Relaxed structures: Nb5Ti3N8

A uniaxial stress strained Nb5Ti3N8 along [010]. Positive strain is tensile. Indices refer to the conventional cell of the ordered crystal (P2/m). On the cubic axes of the simpler crystal in which Ti and Nb aren't told apart, [010] is of the type <110>. The atoms and the rest of the lattice relaxed, so that the only stress is the imposed one.

Nb5Ti3N8 (P2/m), unstable to distortion according to a learned potential, relaxed in PBEsol (VASP):
{"group": "P2/m", "cell": {"a": 5.299, "b": 3.047, "c": 10.13, "beta": 100.39}, "sites": [["N", "2m", 0.1286, 0, 0.3695], ["N", "2m", 0.3619, 0, 0.1275], ["N", "2n", 0.1132, 0.5, 0.8792], ["N", "2n", 0.3839, 0.5, 0.63], ["Nb", "1e", 0.5, 0.5, 0], ["Nb", "1f", 0, 0.5, 0.5], ["Nb", "1g", 0.5, 0, 0.5], ["Nb", "2m", 0.2499, 0, 0.7545], ["Ti", "1a", 0, 0, 0], ["Ti", "2n", 0.2435, 0.5, 0.2484]]}

Nb5Ti3N8 (P2/m), -1% uniaxial strain along [010], relaxed in PBEsol (VASP):
{"group": "P2/m", "cell": {"a": 5.312, "b": 3.016, "c": 10.176, "beta": 100.63}, "sites": [["N", "2m", 0.1283, 0, 0.369], ["N", "2m", 0.3614, 0, 0.1274], ["N", "2n", 0.1124, 0.5, 0.8793], ["N", "2n", 0.3832, 0.5, 0.63], ["Nb", "1e", 0.5, 0.5, 0], ["Nb", "1f", 0, 0.5, 0.5], ["Nb", "1g", 0.5, 0, 0.5], ["Nb", "2m", 0.2504, 0, 0.7551], ["Ti", "1a", 0, 0, 0], ["Ti", "2n", 0.2453, 0.5, 0.2488]]}

Nb5Ti3N8 (P2/m), -2% uniaxial strain along [010], relaxed in PBEsol (VASP):
{"group": "P2/m", "cell": {"a": 5.325, "b": 2.986, "c": 10.226, "beta": 100.88}, "sites": [["N", "2m", 0.1282, 0, 0.3686], ["N", "2m", 0.3611, 0, 0.1275], ["N", "2n", 0.1117, 0.5, 0.8795], ["N", "2n", 0.3827, 0.5, 0.63], ["Nb", "1e", 0.5, 0.5, 0], ["Nb", "1f", 0, 0.5, 0.5], ["Nb", "1g", 0.5, 0, 0.5], ["Nb", "2m", 0.2505, 0, 0.7557], ["Ti", "1a", 0, 0, 0], ["Ti", "2n", 0.2465, 0.5, 0.2489]]}

Nb5Ti3N8 (P2/m), -3% uniaxial strain along [010], relaxed in PBEsol (VASP):
{"group": "P2/m", "cell": {"a": 5.339, "b": 2.955, "c": 10.28, "beta": 101.16}, "sites": [["N", "2m", 0.1283, 0, 0.3683], ["N", "2m", 0.361, 0, 0.1277], ["N", "2n", 0.1111, 0.5, 0.88], ["N", "2n", 0.382, 0.5, 0.6302], ["Nb", "1e", 0.5, 0.5, 0], ["Nb", "1f", 0, 0.5, 0.5], ["Nb", "1g", 0.5, 0, 0.5], ["Nb", "2m", 0.2501, 0, 0.7564], ["Ti", "1a", 0, 0, 0], ["Ti", "2n", 0.2476, 0.5, 0.2491]]}

Nb5Ti3N8 (P2/m), -3% uniaxial strain along [010], other dimensions held, relaxed in PBEsol (VASP):
{"group": "P2/m", "cell": {"a": 5.3, "b": 2.955, "c": 10.127, "beta": 100.4}, "sites": [["N", "2m", 0.1285, 0, 0.3682], ["N", "2m", 0.3605, 0, 0.1275], ["N", "2n", 0.1115, 0.5, 0.8797], ["N", "2n", 0.3826, 0.5, 0.63], ["Nb", "1e", 0.5, 0.5, 0], ["Nb", "1f", 0, 0.5, 0.5], ["Nb", "1g", 0.5, 0, 0.5], ["Nb", "2m", 0.2508, 0, 0.7557], ["Ti", "1a", 0, 0, 0], ["Ti", "2n", 0.2472, 0.5, 0.2488]]}
